Relaxed structures from a DFT study of Cr on Hf's site in HfO2 (P42/nmc)

They can include metastable forms and reference structures, such as a clean host or a free molecule. Learned potentials proposed many of the starting structures, and made any amorphous part.

A periodic cell (CrHf19O40, charge +2), relaxed in r2SCAN:
60
Lattice="3.5764 7.1528 -5.2019 3.5764 7.1528 5.2019 7.1528 -3.5764 -5.2019" pbc="T T T"
O 9.929 2.829 -8.041
O 9.965 6.018 -7.99
O 8.009 4.402 -7.58
Hf 6.271 4.413 -6.566
Hf 9.81 4.466 -6.397
O 6.239 6.169 -5.566
O 9.818 2.607 -5.427
O 6.281 2.756 -5.429
O 9.742 6.333 -5.409
O 13.345 9.876 -5.43
O 7.936 0.907 -4.985
O 8.163 4.454 -4.986
O 11.774 7.951 -4.968
O 7.879 8.083 -4.791
Hf 8.101 -0.865 -3.955
Hf 4.46 6.113 -3.999
Hf 7.997 6.223 -3.953
Hf 8.062 9.976 -4.003
Hf 4.505 2.627 -3.855
Hf 8.049 2.681 -3.904
Hf 11.624 9.833 -3.905
Hf 11.48 6.27 -3.807
O 2.643 2.512 -3.014
O 6.22 5.93 -2.998
O 6.302 10.164 -3.002
O 9.823 2.568 -2.821
O 6.274 2.793 -2.822
O 9.709 6.497 -2.786
O 9.743 9.685 -2.838
O 7.975 0.914 -2.38
O 4.396 4.375 -2.398
O 8.123 4.448 -2.381
O 11.666 8.114 -2.377
O 8.125 11.716 -2.398
O 4.561 0.866 -2.238
O 7.693 8.013 -2.163
O 4.836 8.083 -2.166
Hf 6.265 4.439 -1.409
Hf 2.675 4.526 -1.362
Hf 6.257 11.65 -1.409
Hf 2.686 0.892 -1.302
Cr 6.263 8.046 -1.302
Hf 6.317 0.9 -1.241
Hf 9.777 4.462 -1.242
Hf 9.864 8.048 -1.192
O 2.71 2.769 -0.369
O 6.228 6.619 -0.439
O 6.3 9.475 -0.442
O 6.33 2.637 -0.228
O 9.931 6.18 -0.207
O 4.715 4.597 0.183
O 7.899 4.561 0.234
O 7.809 11.494 0.182
O 1.066 0.851 0.407
O 8.378 8.004 0.397
O 4.145 8.087 0.395
Hf 4.441 6.31 1.348
Hf 8.191 6.245 1.394
O 6.3 6.427 2.189
O 4.384 8.07 2.964

A periodic cell (CrHf19O40, atomic moments summing to 1.8 μB), relaxed in r2SCAN:
60
Lattice="3.5764 7.1528 -5.2019 3.5764 7.1528 5.2019 7.1528 -3.5764 -5.2019" pbc="T T T"
O 9.876 2.792 -8.081
O 8.03 4.426 -7.538
Hf 6.296 4.457 -6.536
Hf 9.894 4.463 -6.472
O 9.829 2.616 -5.478
O 6.275 2.747 -5.477
O 6.253 6.214 -5.53
O 9.812 6.311 -5.484
O 13.37 9.852 -5.469
O 7.955 0.895 -4.937
O 4.306 4.426 -4.931
O 8.146 4.467 -4.935
O 11.735 8.005 -4.925
O 7.966 8.065 -4.864
Hf 8.064 -0.882 -3.923
Hf 4.484 2.671 -3.888
Hf 8.048 2.68 -3.9
Hf 4.478 6.202 -3.92
Hf 8.032 6.242 -3.919
Hf 11.565 6.252 -3.884
Hf 11.624 9.832 -3.903
Hf 8.041 9.889 -3.919
O 6.255 5.989 -2.979
O 6.263 10.105 -2.982
O 6.31 -1.065 -2.875
O 2.662 2.592 -2.945
O 9.838 2.582 -2.871
O 6.259 2.782 -2.871
O 9.786 6.428 -2.875
O 9.797 9.72 -2.879
O 4.52 0.881 -2.278
O 7.98 0.916 -2.326
O 4.41 4.435 -2.319
O 8.117 4.45 -2.327
O 11.643 8.088 -2.337
O 8.111 11.656 -2.32
O 4.687 8.041 -2.225
O 7.831 8.052 -2.22
Hf 2.683 0.892 -1.308
Hf 6.272 0.924 -1.266
Hf 9.824 4.436 -1.265
Hf 2.647 4.481 -1.334
Hf 6.264 4.516 -1.34
Cr 6.256 8.044 -1.284
Hf 9.776 8.053 -1.27
Hf 6.258 11.573 -1.341
O 6.27 6.457 -0.381
O 6.264 9.633 -0.383
O 2.696 2.723 -0.33
O 6.309 2.66 -0.268
O 9.866 6.203 -0.284
O 0.978 0.872 0.335
O 4.641 4.512 0.271
O 7.941 4.505 0.276
O 4.237 8.049 0.36
O 8.296 8.042 0.368
Hf 4.461 6.267 1.314
Hf 8.106 6.261 1.316
O 6.282 6.348 2.258
O 4.423 8.059 2.922

A periodic cell (CrHf19O40, charge -2, atomic moments summing to 3.5 μB), relaxed in r2SCAN:
60
Lattice="3.5764 7.1528 -5.2019 3.5764 7.1528 5.2019 7.1528 -3.5764 -5.2019" pbc="T T T"
O 9.892 2.716 -8.081
O 8.125 4.513 -7.484
Hf 10.008 4.487 -6.546
Hf 6.387 4.465 -6.439
O 9.67 6.27 -5.571
O 6.205 2.636 -5.533
O 9.643 2.72 -5.54
O 6.214 6.324 -5.513
O 13.292 9.743 -5.488
O 7.998 8.112 -5.03
O 4.5 4.475 -4.925
O 8.037 0.87 -4.844
O 7.874 4.481 -4.828
O 11.303 8.076 -4.791
Hf 8.09 6.348 -3.97
Hf 8.171 -0.933 -3.886
Hf 4.495 2.678 -3.945
Hf 8.104 2.691 -3.868
Hf 4.561 6.245 -3.861
Hf 11.656 6.269 -3.897
Hf 8.147 9.832 -3.89
Hf 11.707 9.862 -3.888
O 6.341 6.006 -2.966
O 6.353 10.078 -2.961
O 6.358 -0.946 -2.93
O 2.715 2.577 -2.91
O 9.906 2.623 -2.91
O 6.248 2.67 -2.926
O 9.83 6.162 -2.915
O 9.918 9.904 -2.882
O 8.138 8.066 -2.517
O 4.563 0.866 -2.4
O 4.422 4.439 -2.298
O 4.657 8.039 -2.284
O 11.644 7.984 -2.286
O 8.201 11.699 -2.311
O 8.067 0.954 -2.229
O 8.1 4.267 -2.233
Hf 2.785 0.889 -1.406
Hf 6.28 4.521 -1.375
Hf 9.791 8.025 -1.37
Hf 6.382 11.603 -1.397
Hf 6.3 0.967 -1.274
Hf 9.873 4.419 -1.266
Hf 2.664 4.474 -1.202
Cr 6.328 8.061 -1.058
O 2.516 2.612 -0.336
O 6.134 2.772 -0.302
O 6.115 6.176 -0.261
O 9.728 6.268 -0.348
O 6.104 9.974 -0.238
O 7.981 8.052 0.214
O 4.247 4.473 0.328
O 8.055 4.474 0.324
O 0.698 0.855 0.362
O 4.197 8.054 0.381
Hf 4.569 6.257 1.307
Hf 8.155 6.271 1.285
O 6.354 6.331 2.291
O 4.502 7.989 2.939

A periodic cell (CrHf19O40, charge -4, atomic moments summing to 1.8 μB), relaxed in r2SCAN:
60
Lattice="3.5764 7.1528 -5.2019 3.5764 7.1528 5.2019 7.1528 -3.5764 -5.2019" pbc="T T T"
O 9.874 2.549 -8.142
O 8.149 4.388 -7.479
Hf 9.959 4.462 -6.599
Hf 6.373 4.458 -6.418
O 6.512 2.6 -5.608
O 9.542 2.751 -5.611
O 9.752 6.241 -5.593
O 6.227 6.354 -5.454
O 13.465 9.737 -5.515
O 8.087 8.079 -5.071
O 4.652 4.411 -4.904
O 8.194 0.808 -4.824
O 7.87 4.537 -4.811
O 11.336 8.072 -4.838
Hf 8.051 6.374 -3.952
Hf 8.102 -1 -3.9
Hf 8.057 2.678 -3.935
Hf 11.676 6.197 -3.936
Hf 4.535 6.254 -3.916
Hf 8.031 9.838 -3.948
Hf 11.643 9.829 -3.856
Hf 4.28 2.687 -3.828
O 6.186 2.653 -2.987
O 9.919 2.675 -2.981
O 9.823 9.982 -2.951
O 6.29 -0.755 -2.947
O 6.306 6.014 -2.949
O 9.81 6.064 -2.94
O 6.276 10.074 -2.94
O 2.582 2.855 -2.691
O 8.133 8.071 -2.594
O 4.451 8.02 -2.521
O 4.449 0.951 -2.404
O 4.416 4.422 -2.292
O 11.538 8.091 -2.285
O 8.143 11.702 -2.292
O 8.054 1.073 -2.238
O 8.055 4.208 -2.222
Hf 2.705 0.893 -1.379
Hf 6.226 4.487 -1.426
Hf 9.72 8.048 -1.404
Hf 6.334 11.631 -1.443
Hf 6.27 0.946 -1.315
Hf 9.832 4.423 -1.305
Hf 2.595 4.477 -1.203
O 9.818 6.281 -0.383
O 6.154 2.779 -0.335
O 2.691 2.587 -0.243
O 6.336 6.087 -0.189
Cr 6.206 8.064 -0.177
O 6.168 10.047 -0.181
O 0.81 0.874 0.19
O 4.265 7.971 0.204
O 8.167 8.138 0.161
O 4.278 4.543 0.298
O 8.262 4.445 0.358
Hf 8.038 6.332 1.235
Hf 4.7 6.272 1.384
O 6.423 6.086 2.499
O 4.512 7.971 2.848

A periodic cell (CrHf19O40, charge -4, atomic moments summing to 3.5 μB), relaxed in r2SCAN:
60
Lattice="3.5764 7.1528 -5.2019 3.5764 7.1528 5.2019 7.1528 -3.5764 -5.2019" pbc="T T T"
O 9.827 2.759 -8.163
O 7.976 4.481 -7.543
Hf 9.913 4.541 -6.668
Hf 6.303 4.494 -6.316
O 9.382 6.345 -5.802
O 9.599 2.785 -5.569
O 6.334 2.607 -5.516
O 13.243 9.653 -5.53
O 6.324 6.363 -5.421
O 7.993 8.251 -5.052
O 8.121 0.867 -4.858
O 11.123 4.681 -4.949
O 11.308 7.984 -4.894
O 7.872 4.51 -4.826
O 4.683 4.449 -4.692
Hf 4.466 2.441 -4.068
Hf 8.022 -1.057 -4.049
Hf 8.114 6.456 -4.047
Hf 11.661 9.821 -3.952
Hf 8.069 2.69 -3.938
Hf 11.866 6.262 -3.799
Hf 8.041 9.895 -3.753
Hf 4.632 6.222 -3.689
O 6.242 -1.063 -3.101
O 9.855 6.328 -3.064
O 6.16 10.042 -2.958
O 9.993 2.591 -2.908
O 6.137 2.751 -2.872
O 6.473 6.015 -2.89
O 9.912 9.723 -2.92
O 2.918 2.866 -2.727
O 8.025 8.079 -2.466
O 4.477 0.805 -2.438
O 4.571 8.005 -2.391
O 7.941 1.036 -2.309
O 8.185 4.199 -2.303
O 11.721 7.982 -2.336
O 8.11 11.315 -2.082
O 4.497 4.833 -2.014
Hf 9.799 7.971 -1.453
Hf 6.218 11.562 -1.497
Hf 2.737 0.898 -1.366
Hf 6.407 4.53 -1.407
Hf 6.233 1.063 -1.26
Hf 9.918 4.31 -1.272
Hf 2.695 4.476 -1.143
Cr 6.238 8.085 -0.732
O 10.212 6.154 -0.566
O 2.499 2.596 -0.292
O 6.192 2.85 -0.251
O 6.25 10.01 -0.154
O 6.231 6.143 -0.136
O 0.825 0.675 0.202
O 8.173 4.512 0.248
O 8.512 7.821 0.215
O 4.167 4.541 0.518
Hf 4.56 6.519 1.176
Hf 7.862 6.242 1.388
O 6.121 6.113 2.493
O 4.516 8.13 2.781

A periodic cell (CrHf19O40, charge -4, atomic moments summing to 3.5 μB), relaxed in r2SCAN:
60
Lattice="3.5764 7.1528 -5.2019 3.5764 7.1528 5.2019 7.1528 -3.5764 -5.2019" pbc="T T T"
O 9.815 2.837 -8.126
O 7.93 4.474 -7.551
Hf 9.89 4.557 -6.702
Hf 6.264 4.49 -6.305
O 9.391 6.365 -5.851
O 6.367 2.578 -5.477
O 9.733 2.787 -5.491
O 6.4 6.378 -5.476
O 13.309 9.625 -5.452
O 11.173 4.735 -5.002
O 11.413 7.98 -4.974
O 8.061 8.294 -5.022
O 8.18 0.872 -4.861
O 7.907 4.497 -4.845
O 4.778 4.443 -4.632
Hf 8 -1.078 -4.087
Hf 4.476 2.423 -4.087
Hf 8.107 6.45 -4.085
Hf 8.04 2.683 -3.927
Hf 11.639 9.825 -3.932
Hf 11.881 6.291 -3.811
Hf 4.592 6.206 -3.661
Hf 7.986 9.89 -3.664
O 6.217 -1.127 -3.173
O 9.884 6.486 -3.17
O 6.084 10.069 -2.952
O 6.47 6.027 -2.916
O 9.886 9.703 -2.899
O 9.998 2.568 -2.837
O 6.098 2.784 -2.824
O 2.936 2.854 -2.724
O 4.471 0.77 -2.445
O 4.566 8.028 -2.413
O 7.987 8.079 -2.422
O 11.757 8.058 -2.365
O 7.875 1.098 -2.341
O 8.213 4.228 -2.326
O 4.484 4.887 -1.968
O 8.047 11.21 -1.966
Hf 9.801 7.959 -1.488
Hf 2.683 0.887 -1.431
Hf 6.418 4.537 -1.424
Hf 6.105 11.545 -1.448
Hf 6.184 1.112 -1.237
Hf 9.913 4.246 -1.235
Hf 2.687 4.446 -1.108
O 10.27 6.15 -0.653
Cr 6.263 8.044 -0.75
O 2.495 2.558 -0.313
O 6.324 2.877 -0.222
O 6.207 6.089 -0.117
O 6.313 10.005 -0.128
O 0.844 0.642 0.191
O 8.242 4.528 0.229
O 8.498 7.781 0.202
O 4.164 4.492 0.559
Hf 4.462 6.516 1.113
Hf 7.798 6.218 1.396
O 6.012 6.089 2.487
O 4.469 8.161 2.756

A periodic cell (CrHf19O40, charge -3, atomic moments summing to 2.7 μB), relaxed in r2SCAN:
60
Lattice="3.5764 7.1528 -5.2019 3.5764 7.1528 5.2019 7.1528 -3.5764 -5.2019" pbc="T T T"
O 9.836 2.572 -8.127
O 8.138 4.499 -7.495
Hf 9.965 4.474 -6.608
Hf 6.371 4.451 -6.426
O 6.438 2.599 -5.575
O 9.589 2.762 -5.589
O 9.675 6.243 -5.605
O 6.27 6.333 -5.466
O 13.405 9.717 -5.502
O 8.065 8.123 -5.066
O 4.618 4.413 -4.913
O 8.199 0.841 -4.808
O 7.85 4.509 -4.801
O 11.323 8.02 -4.812
Hf 8.105 -1.02 -3.961
Hf 8.04 6.377 -3.983
Hf 4.347 2.655 -3.861
Hf 8.053 2.68 -3.9
Hf 4.525 6.233 -3.883
Hf 11.656 6.203 -3.873
Hf 11.634 9.82 -3.906
Hf 8.043 9.85 -3.91
O 6.328 -0.744 -2.953
O 9.921 2.704 -2.952
O 9.793 6.066 -2.952
O 6.178 2.659 -2.947
O 6.309 6.02 -2.941
O 9.854 9.988 -2.924
O 6.264 10.078 -2.947
O 2.635 2.819 -2.75
O 8.139 8.076 -2.584
O 4.45 8.017 -2.542
O 4.451 0.914 -2.405
O 4.418 4.46 -2.293
O 11.546 8.027 -2.286
O 8.132 11.696 -2.298
O 8.061 1.119 -2.196
O 8.046 4.214 -2.199
Hf 2.707 0.889 -1.36
Hf 6.22 4.506 -1.404
Hf 9.724 8.029 -1.387
Hf 6.331 11.596 -1.414
Hf 6.268 0.952 -1.306
Hf 9.835 4.401 -1.305
Hf 2.595 4.49 -1.215
O 9.914 6.259 -0.38
Cr 6.233 8.05 -0.4
O 2.647 2.608 -0.268
O 6.214 2.788 -0.301
O 6.178 9.986 -0.162
O 6.313 6.119 -0.147
O 0.841 0.815 0.165
O 4.286 8.016 0.178
O 8.176 8.067 0.164
O 4.295 4.538 0.299
O 8.28 4.47 0.367
Hf 8.072 6.28 1.306
Hf 4.628 6.281 1.369
O 6.359 6.151 2.446
O 4.516 8.021 2.821

A periodic cell (CrHf19O40, charge -3, atomic moments summing to 4.2 μB), relaxed in r2SCAN:
60
Lattice="3.5764 7.1528 -5.2019 3.5764 7.1528 5.2019 7.1528 -3.5764 -5.2019" pbc="T T T"
O 9.815 2.563 -8.092
O 8.131 4.557 -7.47
Hf 9.961 4.502 -6.534
Hf 6.365 4.447 -6.424
O 6.402 2.618 -5.552
O 9.655 2.747 -5.552
O 9.712 6.271 -5.551
O 6.306 6.309 -5.497
O 13.447 9.7 -5.476
O 8.046 8.131 -5.013
O 4.656 4.425 -4.918
O 8.153 0.863 -4.803
O 7.91 4.499 -4.799
O 11.295 8.064 -4.799
Hf 8.088 -1.006 -3.963
Hf 8.029 6.368 -3.968
Hf 4.39 2.651 -3.91
Hf 8.055 2.682 -3.859
Hf 4.473 6.22 -3.899
Hf 11.605 6.244 -3.898
Hf 11.641 9.831 -3.897
Hf 8.079 9.866 -3.9
O 6.275 6.04 -2.952
O 6.268 10.058 -2.959
O 6.339 -0.744 -2.916
O 2.644 2.621 -2.855
O 6.195 2.651 -2.932
O 9.909 2.705 -2.928
O 9.769 6.094 -2.914
O 9.882 9.974 -2.898
O 4.434 8.018 -2.497
O 8.13 8.085 -2.516
O 4.467 0.915 -2.353
O 4.382 4.418 -2.308
O 11.558 7.959 -2.269
O 8.157 11.688 -2.313
O 8.074 1.111 -2.17
O 8.032 4.24 -2.176
Hf 2.697 0.892 -1.353
Hf 6.192 4.529 -1.385
Hf 6.349 11.562 -1.389
Hf 6.265 0.972 -1.303
Hf 9.843 4.386 -1.302
Cr 6.269 8.041 -1.268
Hf 9.734 8.008 -1.324
Hf 2.596 4.493 -1.217
O 2.6 2.63 -0.305
O 6.186 2.809 -0.282
O 9.928 6.239 -0.341
O 6.308 6.068 -0.122
O 6.181 10.025 -0.128
O 0.859 0.804 0.202
O 4.256 4.514 0.295
O 4.317 8.044 0.294
O 8.179 8.043 0.279
O 8.331 4.448 0.387
Hf 4.576 6.282 1.303
Hf 8.091 6.268 1.3
O 6.323 6.318 2.353
O 4.492 8.021 2.857

A periodic cell (CrHf19O40, charge -1, atomic moments summing to 2.7 μB), relaxed in r2SCAN:
60
Lattice="3.5764 7.1528 -5.2019 3.5764 7.1528 5.2019 7.1528 -3.5764 -5.2019" pbc="T T T"
O 9.87 2.756 -8.085
O 8.055 4.459 -7.478
Hf 10.009 4.473 -6.589
Hf 6.317 4.45 -6.428
O 6.216 2.63 -5.495
O 9.886 2.732 -5.494
O 9.885 6.206 -5.496
O 6.257 6.305 -5.537
O 13.411 9.811 -5.48
O 8.145 0.909 -4.869
O 4.496 4.487 -4.935
O 7.957 4.454 -4.87
O 8.105 8.025 -4.906
O 11.562 8.059 -4.862
Hf 8.117 -0.88 -3.89
Hf 4.447 2.718 -3.924
Hf 8.049 2.683 -3.854
Hf 7.98 6.244 -3.889
Hf 4.481 6.28 -3.928
Hf 11.582 6.266 -3.906
Hf 8.037 9.815 -3.93
Hf 11.624 9.834 -3.869
O 2.653 2.557 -2.952
O 6.219 5.915 -3.014
O 6.301 10.17 -3.012
O 6.319 -0.998 -2.901
O 9.861 2.632 -2.909
O 6.237 2.729 -2.91
O 9.779 6.357 -2.901
O 9.801 9.753 -2.884
O 4.541 0.87 -2.317
O 8.006 0.949 -2.266
O 4.355 4.366 -2.318
O 8.093 4.414 -2.267
O 7.824 8.031 -2.289
O 4.694 8.051 -2.288
O 11.618 8.052 -2.277
O 8.167 11.722 -2.32
Hf 2.685 0.893 -1.421
Hf 6.196 4.465 -1.388
Hf 9.661 8.043 -1.389
Hf 6.326 11.626 -1.387
Hf 6.272 0.899 -1.224
Hf 2.627 4.49 -1.227
Hf 9.826 4.463 -1.223
Cr 6.259 8.044 -0.955
O 2.69 2.634 -0.336
O 6.267 2.703 -0.278
O 6.257 6.185 -0.347
O 9.794 6.311 -0.293
O 6.268 9.905 -0.347
O 0.84 0.916 0.298
O 4.449 4.452 0.267
O 8.116 4.457 0.34
O 4.565 8.047 0.28
O 7.959 8.044 0.277
Hf 4.498 6.221 1.28
Hf 8.093 6.25 1.295
O 6.294 6.38 2.249
O 4.406 8.067 2.888

A periodic cell (CrHf19O40, charge +1, atomic moments summing to 0.9 μB), relaxed in r2SCAN:
60
Lattice="3.5764 7.1528 -5.2019 3.5764 7.1528 5.2019 7.1528 -3.5764 -5.2019" pbc="T T T"
O 9.908 2.824 -8.059
O 8.022 4.415 -7.559
Hf 6.282 4.433 -6.55
Hf 9.863 4.475 -6.423
O 6.26 6.193 -5.56
O 6.275 2.753 -5.452
O 9.83 2.619 -5.449
O 9.764 6.335 -5.439
O 13.354 9.867 -5.446
O 7.939 0.909 -4.962
O 4.272 4.385 -4.989
O 8.165 4.463 -4.961
O 11.763 7.977 -4.947
O 7.909 8.088 -4.825
Hf 4.462 6.154 -3.973
Hf 8.061 9.949 -3.977
Hf 8.09 -0.871 -3.945
Hf 4.49 2.649 -3.87
Hf 8.049 2.687 -3.901
Hf 8.011 6.242 -3.944
Hf 11.626 9.839 -3.903
Hf 11.516 6.274 -3.829
O 2.65 2.541 -2.98
O 6.229 5.948 -3.011
O 6.294 10.146 -3.007
O 9.766 9.702 -2.858
O 6.36 -1.104 -2.819
O 9.829 2.574 -2.842
O 6.268 2.798 -2.845
O 9.744 6.471 -2.82
O 7.984 0.912 -2.354
O 4.399 4.401 -2.368
O 8.118 4.459 -2.354
O 11.655 8.11 -2.358
O 8.123 11.701 -2.37
O 4.548 0.88 -2.249
O 7.767 8.011 -2.163
O 4.762 8.081 -2.167
Hf 6.261 4.497 -1.385
Hf 6.264 11.605 -1.383
Hf 2.687 0.899 -1.304
Hf 6.304 0.922 -1.253
Hf 2.663 4.516 -1.347
Hf 9.796 4.451 -1.254
Cr 6.264 8.051 -1.297
Hf 9.814 8.048 -1.22
O 2.696 2.759 -0.354
O 6.224 6.543 -0.441
O 6.315 9.561 -0.439
O 6.323 2.659 -0.246
O 9.912 6.189 -0.237
O 4.681 4.567 0.214
O 7.914 4.545 0.256
O 1.041 0.86 0.375
O 8.358 8.017 0.404
O 4.175 8.087 0.399
Hf 4.453 6.304 1.335
Hf 8.163 6.251 1.374
O 6.297 6.405 2.219
O 4.401 8.059 2.952

A periodic cell (CrHf19O40, atomic moments summing to 1.8 μB), relaxed in r2SCAN:
60
Lattice="3.5764 7.1528 -5.2019 3.5764 7.1528 5.2019 7.1528 -3.5764 -5.2019" pbc="T T T"
O 9.876 2.809 -8.079
O 8.024 4.442 -7.527
Hf 6.282 4.462 -6.534
Hf 9.87 4.48 -6.455
O 9.801 2.617 -5.475
O 6.291 2.754 -5.478
O 6.251 6.21 -5.502
O 9.79 6.332 -5.484
O 13.375 9.845 -5.461
O 7.944 0.895 -4.931
O 4.317 4.418 -4.929
O 8.145 4.481 -4.919
O 11.736 8.004 -4.925
O 7.955 8.079 -4.857
Hf 8.047 -0.884 -3.916
Hf 4.495 2.654 -3.893
Hf 8.048 2.68 -3.908
Hf 4.474 6.198 -3.913
Hf 11.576 6.249 -3.883
Hf 8.046 6.259 -3.909
Hf 11.631 9.832 -3.894
Hf 8.047 9.904 -3.913
O 6.259 10.093 -2.982
O 6.294 -1.042 -2.869
O 2.673 2.623 -2.948
O 9.825 2.615 -2.859
O 6.262 2.798 -2.866
O 6.258 6.129 -2.914
O 9.802 6.446 -2.876
O 9.807 9.746 -2.881
O 4.509 0.9 -2.269
O 7.983 0.919 -2.323
O 4.434 4.486 -2.324
O 8.102 4.499 -2.321
O 11.657 8.112 -2.334
O 8.093 11.655 -2.316
O 4.647 8.087 -2.219
O 7.874 8.092 -2.225
Cr 6.262 8 -1.38
Hf 2.683 0.894 -1.28
Hf 6.27 0.936 -1.269
Hf 9.822 4.423 -1.268
Hf 2.665 4.489 -1.34
Hf 6.269 4.535 -1.32
Hf 9.807 8.05 -1.258
Hf 6.248 11.533 -1.32
O 6.277 6.487 -0.359
O 6.263 9.589 -0.405
O 2.698 2.737 -0.334
O 6.302 2.673 -0.267
O 9.888 6.189 -0.288
O 0.99 0.871 0.346
O 4.638 4.536 0.274
O 7.941 4.513 0.282
O 8.355 8.035 0.391
O 4.175 8.052 0.392
Hf 4.446 6.284 1.336
Hf 8.094 6.266 1.329
O 6.273 6.349 2.279
O 4.434 8.07 2.937

A periodic cell (CrHf19O40, atomic moments summing to 1.8 μB), relaxed in r2SCAN:
60
Lattice="3.5764 7.1528 -5.2019 3.5764 7.1528 5.2019 7.1528 -3.5764 -5.2019" pbc="T T T"
O 9.895 2.822 -8.118
O 8.057 4.47 -7.564
Hf 6.304 4.457 -6.589
Hf 9.889 4.491 -6.473
O 9.838 2.614 -5.513
O 6.305 2.753 -5.524
O 6.284 6.188 -5.526
O 9.789 6.349 -5.511
O 13.407 9.848 -5.498
O 7.966 0.898 -4.965
O 4.331 4.412 -4.959
O 11.774 7.994 -4.96
O 8.173 4.474 -4.949
O 7.956 8.084 -4.886
Hf 4.504 2.623 -3.955
Hf 4.488 6.191 -3.955
Hf 8.07 -0.892 -3.949
Hf 8.062 2.675 -3.944
Hf 11.613 6.248 -3.905
Hf 8.073 6.26 -3.946
Hf 11.663 9.828 -3.942
Hf 8.074 9.904 -3.943
O 2.704 2.649 -2.972
O 6.287 10.077 -3.008
O 6.315 -1 -2.894
O 9.834 2.678 -2.899
O 6.276 2.794 -2.91
O 6.275 6.248 -2.918
O 9.83 6.438 -2.905
O 9.843 9.785 -2.927
O 8.024 0.93 -2.356
O 4.474 4.527 -2.362
O 8.092 4.54 -2.359
O 11.682 8.123 -2.37
O 4.517 0.907 -2.307
O 7.933 8.118 -2.261
O 8.099 11.673 -2.348
O 4.642 8.136 -2.236
Cr 6.29 7.946 -1.49
Hf 2.699 4.489 -1.384
Hf 2.706 0.889 -1.287
Hf 6.291 0.927 -1.333
Hf 9.831 4.412 -1.329
Hf 6.282 4.528 -1.341
Hf 9.847 8.032 -1.285
Hf 6.276 11.483 -1.331
O 2.721 2.75 -0.363
O 6.285 6.497 -0.406
O 6.32 9.559 -0.434
O 6.328 2.665 -0.316
O 9.944 6.169 -0.324
O 4.668 4.538 0.244
O 7.957 4.515 0.242
O 1.056 0.866 0.328
O 8.412 8.008 0.363
O 4.168 8.067 0.38
Hf 4.454 6.295 1.305
Hf 8.115 6.253 1.311
O 6.29 6.343 2.245
O 4.469 8.079 2.916

A periodic cell (CrHf19O40, charge -3, atomic moments summing to 2.7 μB), relaxed in r2SCAN:
60
Lattice="3.5764 7.1528 -5.2019 3.5764 7.1528 5.2019 7.1528 -3.5764 -5.2019" pbc="T T T"
O 9.828 2.183 -8.342
O 8.211 4.413 -7.618
Hf 6.322 4.468 -6.492
Hf 9.835 4.707 -6.378
O 9.547 2.743 -5.764
O 13.709 9.73 -5.682
O 6.51 2.678 -5.585
O 6.105 6.23 -5.493
O 9.673 6.498 -5.333
O 8.035 4.613 -4.955
O 11.691 8.067 -4.992
O 8.03 0.819 -4.88
O 4.606 4.296 -4.871
O 7.675 8.046 -4.715
Hf 8.112 2.729 -4.019
Hf 4.491 6.213 -3.991
Hf 11.609 6.272 -3.928
Hf 8.003 9.843 -3.887
Hf 8.078 -0.945 -3.839
Hf 11.562 9.774 -3.817
Hf 4.408 2.6 -3.693
Hf 8.041 6.331 -3.724
O 9.924 2.963 -3.169
O 6.346 2.618 -2.929
O 6.211 5.996 -2.886
O 9.899 5.98 -2.875
O 9.791 10.132 -2.936
O 6.267 -0.736 -2.802
O 2.561 2.709 -2.747
O 6.269 9.761 -2.732
O 4.21 7.791 -2.488
O 8.272 1.103 -2.37
O 8.295 7.99 -2.357
O 11.431 8.021 -2.355
O 8.044 4.396 -2.307
O 8.023 11.739 -2.28
O 4.47 4.234 -2.185
O 4.504 1.15 -2.06
Hf 6.472 0.958 -1.419
Hf 9.905 4.338 -1.437
Hf 2.602 4.488 -1.339
Hf 6.268 4.487 -1.306
Cr 5.563 8.517 -1.274
Hf 2.72 0.931 -1.153
Hf 6.332 11.416 -1.155
Hf 9.785 7.963 -1.09
O 6.164 2.628 -0.236
O 2.639 2.741 -0.173
O 9.843 6.101 -0.246
O 6.364 6.091 -0.08
O 6.4 9.725 -0.006
O 8.2 4.261 0.21
O 0.959 0.913 0.277
O 4.309 4.535 0.346
O 4.357 8.004 0.258
O 8.373 7.988 0.54
Hf 8.113 6.067 1.187
Hf 4.687 6.246 1.396
O 6.472 6.22 2.427
O 4.619 7.916 2.873

A periodic cell (CrHf19O40, charge -3, atomic moments summing to 4.2 μB), relaxed in r2SCAN:
60
Lattice="3.5764 7.1528 -5.2019 3.5764 7.1528 5.2019 7.1528 -3.5764 -5.2019" pbc="T T T"
O 9.819 2.245 -8.3
O 8.162 4.423 -7.578
Hf 6.33 4.462 -6.467
Hf 9.864 4.598 -6.404
O 9.543 2.709 -5.727
O 13.691 9.748 -5.651
O 6.491 2.667 -5.577
O 6.2 6.244 -5.444
O 9.815 6.406 -5.446
O 11.643 8.058 -4.952
O 8.047 0.809 -4.868
O 4.617 4.338 -4.879
O 8.037 4.577 -4.915
O 7.846 8.057 -4.767
Hf 8.082 2.689 -3.993
Hf 4.453 6.249 -3.987
Hf 8.088 -0.973 -3.862
Hf 11.606 6.233 -3.911
Hf 7.983 9.895 -3.911
Hf 7.991 6.305 -3.76
Hf 11.548 9.76 -3.82
Hf 4.379 2.626 -3.743
O 9.886 2.904 -3.102
O 6.316 2.645 -2.934
O 6.17 6.042 -2.869
O 9.848 6.045 -2.884
O 9.768 10.025 -2.904
O 6.289 -0.722 -2.823
O 2.565 2.695 -2.76
O 6.27 9.937 -2.82
O 4.207 7.921 -2.519
O 8.194 1.054 -2.286
O 8.016 4.433 -2.279
O 8.146 7.934 -2.283
O 11.452 8.011 -2.327
O 8.076 11.767 -2.271
O 4.445 4.243 -2.201
O 4.49 1.147 -2.115
Hf 6.389 0.989 -1.384
Hf 9.864 4.357 -1.416
Hf 2.585 4.463 -1.333
Hf 6.23 4.498 -1.302
Cr 6.142 8.022 -1.331
Hf 2.722 0.902 -1.19
Hf 6.343 11.442 -1.184
Hf 9.753 7.966 -1.149
O 9.846 6.125 -0.261
O 2.674 2.708 -0.208
O 6.185 2.694 -0.242
O 6.371 6.112 -0.08
O 6.299 9.795 -0.044
O 0.976 0.904 0.237
O 8.237 4.284 0.262
O 4.323 4.567 0.329
O 4.271 8.007 0.311
O 8.341 8.009 0.509
Hf 8.127 6.098 1.219
Hf 4.658 6.292 1.404
O 6.454 6.29 2.434
O 4.579 7.959 2.88
